HfTiCu4Al2 (P-6m2)

This crystal was built from HfTiPd4Al2 (P-6m2) by replacing Pd by Cu.

Method
Structure relaxed by r2SCAN in a DFT program. Relaxed separately: PBEsol and the machine-learned potential PET-OMat-S.

Computing times, on virtual CPUs of a shared AMD EPYC server
Method | k-points | One run
r2SCAN | 9×9×4 | 54 s on 1 CPU
PBEsol | 9×9×4 | 32 s on 1 CPU
r2SCAN+SOC | 9×9×4 | 63 s on 2 CPUs
HSE06 | 7×7×3 | 56 s on 2 CPUs
PET-OMat-S | n/a | under 1 s on 1 CPU
One run is the wall time to compute the 8-atom cell from scratch, at fixed geometry with those k-points, plus any analysis of its bands, orbitals and charges, which differs between methods.

The resistivity is only the part that phonons cause in a perfect, ordered crystal, by the Boltzmann equation with harmonic phonons and no thermal expansion. In tests, half of 74 compounds measured 1.1 to 2 times r2SCAN's value, or 1.2 to 2.1 times PBEsol's, in part from their defects. A quarter measured more, carbides often several times as much, and a few about a third less than was computed. Spin-orbit coupling is left out, and can matter with Hf: in tests with Ta, W, Re, Ir and Pt, leaving it out put the resistivity 4 to 36% low. The mean over directions is the inverse of the mean conductivity, and is near a polycrystal's value.

Structure
The crystal is hexagonal (P-6m2). Its primitive cell in fractional coordinates:
a, b, c = 4.143, 4.143, 7.752 Å; α, β, γ = 90°, 90°, 120°
Al 0.6667 0.3333 0.2688
Al 0.6667 0.3333 0.7312
Ti 0.3333 0.6667 0.5
Cu 0 0 0.3432
Cu 0 0 0.6568
Cu 0.3333 0.6667 0.1661
Cu 0.3333 0.6667 0.8339
Hf 0 0 0

Properties
Method | Formation energy (eV/atom) | Volume per atom (Å³) | Resistivity from phonons at 300 K (mean over directions), in μΩ cm | Bulk modulus (GPa)
r2SCAN | −0.324 | 14.40 | 28.1 | n/a
PBEsol | −0.313 | 14.23 | 26.5 | 145
PET-OMat-S | −0.294 | 14.67 | n/a | 130

It has no band gap in r2SCAN, and the states at the Fermi level are mainly Ti d, Hf d and Al p.

Stability
At 0 K, r2SCAN finds no imaginary vibration in a supercell of 256 atoms.